Relaxed structures: KNa2YCl6

Biaxial strain was applied to KNa2YCl6 in the (0001) plane. Positive strain is tensile. Indices refer to the conventional cell of the ordered crystal (R3). The atoms and the rest of the lattice relaxed, so that the only stress is the imposed one.

KNa2YCl6 (R3), relaxed in HSE06 (VASP):
{"group": "R3", "cell": {"a": 7.154, "c": 19.508}, "sites": [["Cl", "9b", 0.0091, 0.356, 0.2202], ["Cl", "9b", 0.0318, 0.6275, 0.0634], ["K", "3a", 0, 0, 0.9997], ["Na", "3a", 0, 0, 0.2878], ["Na", "3a", 0, 0, 0.7995], ["Y", "3a", 0, 0, 0.4839]]}

KNa2YCl6 (R3), relaxed in PBEsol (GPAW):
{"group": "R3", "cell": {"a": 7.068, "c": 19.097}, "sites": [["Cl", "9b", 0.0224, 0.3395, 0.1123], ["Cl", "9b", 0.0713, 0.7077, 0.2712], ["K", "3a", 0, 0, 0.9992], ["Na", "3a", 0, 0, 0.1999], ["Na", "3a", 0, 0, 0.7127], ["Y", "3a", 0, 0, 0.5159]]}

KNa2YCl6 (R3), relaxed in r2SCAN (VASP):
{"group": "R3", "cell": {"a": 7.087, "c": 19.264}, "sites": [["Cl", "9b", 0.018, 0.3387, 0.1126], ["Cl", "9b", 0.072, 0.7118, 0.2714], ["K", "3a", 0, 0, 0.9995], ["Na", "3a", 0, 0, 0.1991], ["Na", "3a", 0, 0, 0.7116], ["Y", "3a", 0, 0, 0.516]]}

KNa2YCl6 (R3), relaxed in LDA (VASP):
{"group": "R3", "cell": {"a": 6.922, "c": 18.625}, "sites": [["Cl", "9b", 0.018, 0.3346, 0.1113], ["Cl", "9b", 0.0732, 0.7158, 0.2733], ["K", "3a", 0, 0, 0.9978], ["Na", "3a", 0, 0, 0.1983], ["Na", "3a", 0, 0, 0.7126], ["Y", "3a", 0, 0, 0.5159]]}

KNa2YCl6 (R3), -3% biaxial strain in the (0001) plane, relaxed in HSE06 (VASP):
{"group": "R3", "cell": {"a": 6.939, "c": 20.091}, "sites": [["Cl", "9b", 0.0076, 0.3501, 0.2192], ["Cl", "9b", 0.0246, 0.624, 0.0637], ["K", "3a", 0, 0, 0.996], ["Na", "3a", 0, 0, 0.2918], ["Na", "3a", 0, 0, 0.8032], ["Y", "3a", 0, 0, 0.4823]]}

KNa2YCl6 (R3), -3% biaxial strain in the (0001) plane, relaxed in PBEsol (GPAW):
{"group": "R3", "cell": {"a": 6.856, "c": 19.729}, "sites": [["Cl", "9b", 0.0057, 0.35, 0.22], ["Cl", "9b", 0.0223, 0.621, 0.0624], ["K", "3a", 0, 0, 0.9969], ["Na", "3a", 0, 0, 0.2914], ["Na", "3a", 0, 0, 0.8041], ["Y", "3a", 0, 0, 0.4822]]}

KNa2YCl6 (R3), -3% biaxial strain in the (0001) plane, relaxed in r2SCAN (VASP):
{"group": "R3", "cell": {"a": 6.874, "c": 19.882}, "sites": [["Cl", "9b", 0.0047, 0.3452, 0.2196], ["Cl", "9b", 0.0194, 0.6182, 0.0624], ["K", "3a", 0, 0, 0.9962], ["Na", "3a", 0, 0, 0.2929], ["Na", "3a", 0, 0, 0.8045], ["Y", "3a", 0, 0, 0.4822]]}

KNa2YCl6 (R3), -1.5% biaxial strain in the (0001) plane, relaxed in HSE06 (VASP):
{"group": "R3", "cell": {"a": 7.047, "c": 19.798}, "sites": [["Cl", "9b", 0.0199, 0.3415, 0.1137], ["Cl", "9b", 0.0695, 0.7081, 0.2698], ["K", "3a", 0, 0, 0.0019], ["Na", "3a", 0, 0, 0.1982], ["Na", "3a", 0, 0, 0.7105], ["Y", "3a", 0, 0, 0.517]]}

KNa2YCl6 (R3), -1.5% biaxial strain in the (0001) plane, relaxed in PBEsol (GPAW):
{"group": "R3", "cell": {"a": 6.962, "c": 19.409}, "sites": [["Cl", "9b", 0.0198, 0.3392, 0.1128], ["Cl", "9b", 0.0701, 0.7106, 0.2711], ["K", "3a", 0, 0, 0.001], ["Na", "3a", 0, 0, 0.1978], ["Na", "3a", 0, 0, 0.7107], ["Y", "3a", 0, 0, 0.5169]]}

KNa2YCl6 (R3), -1.5% biaxial strain in the (0001) plane, relaxed in r2SCAN (VASP):
{"group": "R3", "cell": {"a": 6.981, "c": 19.568}, "sites": [["Cl", "9b", 0.015, 0.3383, 0.1132], ["Cl", "9b", 0.0705, 0.7144, 0.2713], ["K", "3a", 0, 0, 0.0015], ["Na", "3a", 0, 0, 0.1969], ["Na", "3a", 0, 0, 0.7092], ["Y", "3a", 0, 0, 0.5171]]}

KNa2YCl6 (R3), +1.5% biaxial strain in the (0001) plane, relaxed in HSE06 (VASP):
{"group": "R3", "cell": {"a": 7.261, "c": 19.242}, "sites": [["Cl", "9b", 0.0251, 0.3436, 0.1128], ["Cl", "9b", 0.0719, 0.703, 0.2699], ["K", "3a", 0, 0, 0.999], ["Na", "3a", 0, 0, 0.2025], ["Na", "3a", 0, 0, 0.7134], ["Y", "3a", 0, 0, 0.5152]]}

KNa2YCl6 (R3), +1.5% biaxial strain in the (0001) plane, relaxed in PBEsol (GPAW):
{"group": "R3", "cell": {"a": 7.174, "c": 18.796}, "sites": [["Cl", "9b", 0.0248, 0.3403, 0.1118], ["Cl", "9b", 0.072, 0.7043, 0.2712], ["K", "3a", 0, 0, 0.9977], ["Na", "3a", 0, 0, 0.2022], ["Na", "3a", 0, 0, 0.7144], ["Y", "3a", 0, 0, 0.5148]]}

KNa2YCl6 (R3), +1.5% biaxial strain in the (0001) plane, relaxed in r2SCAN (VASP):
{"group": "R3", "cell": {"a": 7.193, "c": 18.981}, "sites": [["Cl", "9b", 0.0063, 0.3536, 0.2211], ["Cl", "9b", 0.0308, 0.6248, 0.0619], ["K", "3a", 0, 0, 0.0019], ["Na", "3a", 0, 0, 0.2873], ["Na", "3a", 0, 0, 0.7988], ["Y", "3a", 0, 0, 0.4849]]}

KNa2YCl6 (R3), +3% biaxial strain in the (0001) plane, relaxed in HSE06 (VASP):
{"group": "R3", "cell": {"a": 7.369, "c": 18.975}, "sites": [["Cl", "9b", 0.012, 0.3609, 0.2211], ["Cl", "9b", 0.0332, 0.7393, 0.3968], ["K", "3a", 0, 0, 0.0023], ["Na", "3a", 0, 0, 0.285], ["Na", "3a", 0, 0, 0.7949], ["Y", "3a", 0, 0, 0.4858]]}

KNa2YCl6 (R3), +3% biaxial strain in the (0001) plane, relaxed in PBEsol (GPAW):
{"group": "R3", "cell": {"a": 7.28, "c": 18.509}, "sites": [["Cl", "9b", 0.0271, 0.3415, 0.1113], ["Cl", "9b", 0.0725, 0.7007, 0.2712], ["K", "3a", 0, 0, 0.9964], ["Na", "3a", 0, 0, 0.2048], ["Na", "3a", 0, 0, 0.716], ["Y", "3a", 0, 0, 0.5137]]}

KNa2YCl6 (R3), +3% biaxial strain in the (0001) plane, relaxed in r2SCAN (VASP):
{"group": "R3", "cell": {"a": 7.3, "c": 18.704}, "sites": [["Cl", "9b", 0.0076, 0.3563, 0.2216], ["Cl", "9b", 0.035, 0.6286, 0.062], ["K", "3a", 0, 0, 0.0033], ["Na", "3a", 0, 0, 0.2856], ["Na", "3a", 0, 0, 0.7962], ["Y", "3a", 0, 0, 0.486]]}

KNa2YCl6 (R3), +3% biaxial strain in the (0001) plane, relaxed in LDA (VASP):
{"group": "R3", "cell": {"a": 7.131, "c": 17.98}, "sites": [["Cl", "9b", 0.0221, 0.3352, 0.1103], ["Cl", "9b", 0.0734, 0.7069, 0.2732], ["K", "3a", 0, 0, 0.9947], ["Na", "3a", 0, 0, 0.2032], ["Na", "3a", 0, 0, 0.7165], ["Y", "3a", 0, 0, 0.5133]]}

KNa2YCl6 (R3), +3% biaxial strain in the (0001) plane, other dimensions held, relaxed in HSE06 (VASP):
{"group": "R3", "cell": {"a": 7.369, "c": 19.511}, "sites": [["Cl", "9b", 0.0137, 0.3627, 0.2201], ["Cl", "9b", 0.0319, 0.7387, 0.398], ["K", "3a", 0, 0, 0.0003], ["Na", "3a", 0, 0, 0.287], ["Na", "3a", 0, 0, 0.7954], ["Y", "3a", 0, 0, 0.485]]}

KNa2YCl6 (R3), +3% biaxial strain in the (0001) plane, other dimensions held, relaxed in PBEsol (GPAW):
{"group": "R3", "cell": {"a": 7.28, "c": 19.097}, "sites": [["Cl", "9b", 0.0288, 0.3436, 0.1124], ["Cl", "9b", 0.0715, 0.699, 0.2698], ["K", "3a", 0, 0, 0.999], ["Na", "3a", 0, 0, 0.204], ["Na", "3a", 0, 0, 0.7138], ["Y", "3a", 0, 0, 0.5147]]}

KNa2YCl6 (R3), +3% biaxial strain in the (0001) plane, other dimensions held, relaxed in r2SCAN (VASP):
{"group": "R3", "cell": {"a": 7.3, "c": 19.263}, "sites": [["Cl", "9b", 0.0096, 0.3583, 0.2207], ["Cl", "9b", 0.0356, 0.6301, 0.0633], ["K", "3a", 0, 0, 0.0008], ["Na", "3a", 0, 0, 0.2868], ["Na", "3a", 0, 0, 0.7969], ["Y", "3a", 0, 0, 0.485]]}
